WSiGe (P3212)

This crystal was built from WSi2 (P6222) by replacing 50% of the Si by Ge in an ordered pattern.

How was it computed?
Structure relaxed by r2SCAN in our DFT code. Relaxed separately: PBEsol (our DFT code) and the machine-learned potential MACE-MPA-0.

Computing times, on virtual CPUs of a shared Intel Xeon (Granite Rapids) server
Method | k-points | One run
r2SCAN (our DFT code) | 7×7×4 | 75 s on 1 CPU
r2SCAN (VASP) | 7×7×4 | not given
PBEsol (our DFT code) | 7×7×4 | 69 s on 1 CPU
r2SCAN+D3(BJ)-ATM (our DFT code) | 7×7×4 | 31 s on 1 CPU
PBE0 (VASP) | 4×4×2 | not given
MACE-MPA-0 | n/a | under 1 s on 1 CPU
One run is the wall time to compute the 9-atom cell from scratch, at fixed geometry with those k-points, plus any analysis of its bands, orbitals and charges, which differs between methods.

Spin-orbit coupling is left out of the properties listed below, though the crystal holds W. A review of the runs doubts the band gap from PBE0 (VASP), as the run may have ended in a false, metastable or unconverged electronic or spin state.

Where are the atoms?
The crystal is trigonal (P3212). Its primitive cell in extended XYZ format, in Å:
9
Lattice="0 4.0613 2.3448 0 -4.0613 2.3448 6.6994 0 0" pbc="T T T"
Ge 3.35 0.664 3.54
Ge 5.583 2.734 2.345
Ge 1.117 0.664 1.15
Si 5.583 -2.707 2.345
Si 1.117 -0.677 3.517
Si 3.35 -0.677 1.173
W 1.117 -2.024 1.184
W 5.583 -0.013 2.345
W 3.35 -2.024 3.506

What does the calculation predict?
Band gap (eV): r2SCAN gives 0.02, PBEsol gives 0.00
Formation energy (eV/atom): r2SCAN gives 0.026, PBEsol gives −0.133, MACE-MPA-0 gives −0.074
Volume per atom (Å³): r2SCAN gives 14.18, PBEsol gives 14.10, MACE-MPA-0 gives 14.19
Bulk modulus (GPa): PBEsol gives 211, MACE-MPA-0 gives 256
Shear modulus (GPa): PBEsol gives 130, MACE-MPA-0 gives 136
Debye temperature from elasticity (K): PBEsol gives 467, MACE-MPA-0 gives 479

What is known of its stability?
At 0 K, r2SCAN finds no imaginary vibration at the zone centre. In r2SCAN it is unstable against its elements.